Relaxed structures: YLuO3

In YLuO3, one Y atom in 6 was replaced by Ti, Zr or Hf. All runs used one cell of 30 atoms, in which the atoms and the lattice relaxed.

Ti substituting for Y in YLuO3 (P3m1), 1 in 6, spin-polarized, relaxed in PBE (VASP):
{"group": "P31m", "cell": {"a": 6.241, "c": 11.699}, "sites": [["Lu", "3c", 0, 0.6601, 0.1276], ["Lu", "3c", 0, 0.6633, 0.6263], ["O", "1a", 0, 0, 0.1651], ["O", "1a", 0, 0, 0.6653], ["O", "2b", "1/3", "2/3", 0.1809], ["O", "2b", "1/3", "2/3", 0.6794], ["O", "3c", 0, 0.3432, 0.0044], ["O", "3c", 0, 0.3747, 0.5014], ["O", "3c", 0, 0.6713, 0.8217], ["O", "3c", 0, 0.6923, 0.321], ["Ti", "1a", 0, 0, 0.341], ["Y", "1a", 0, 0, 0.8783], ["Y", "2b", "1/3", "2/3", 0.384], ["Y", "2b", "1/3", "2/3", 0.8771]]}

Zr substituting for Y in YLuO3 (P3m1), 1 in 6, spin-polarized, relaxed in PBE (VASP):
{"group": "P31m", "cell": {"a": 6.265, "c": 11.565}, "sites": [["Lu", "3c", 0, 0.6668, 0.13], ["Lu", "3c", 0, 0.6754, 0.6254], ["O", "1a", 0, 0, 0.179], ["O", "1a", 0, 0, 0.681], ["O", "2b", "1/3", "2/3", 0.1754], ["O", "2b", "1/3", "2/3", 0.6647], ["O", "3c", 0, 0.305, 0.4974], ["O", "3c", 0, 0.3292, 0.0026], ["O", "3c", 0, 0.6636, 0.8195], ["O", "3c", 0, 0.6714, 0.3241], ["Y", "1a", 0, 0, 0.8801], ["Y", "2b", "1/3", "2/3", 0.3775], ["Y", "2b", "1/3", "2/3", 0.8768], ["Zr", "1a", 0, 0, 0.3737]]}

Hf substituting for Y in YLuO3 (P3m1), 1 in 6, spin-polarized, relaxed in PBE (VASP):
{"group": "P31m", "cell": {"a": 6.258, "c": 11.589}, "sites": [["Hf", "1a", 0, 0, 0.3751], ["Lu", "3c", 0, 0.6674, 0.1311], ["Lu", "3c", 0, 0.6814, 0.6248], ["O", "1a", 0, 0, 0.1843], ["O", "1a", 0, 0, 0.6869], ["O", "2b", "1/3", "2/3", 0.1767], ["O", "2b", "1/3", "2/3", 0.6523], ["O", "3c", 0, 0.2829, 0.4938], ["O", "3c", 0, 0.3245, 0.0037], ["O", "3c", 0, 0.6592, 0.8187], ["O", "3c", 0, 0.6778, 0.3232], ["Y", "1a", 0, 0, 0.8817], ["Y", "2b", "1/3", "2/3", 0.3845], ["Y", "2b", "1/3", "2/3", 0.8796]]}
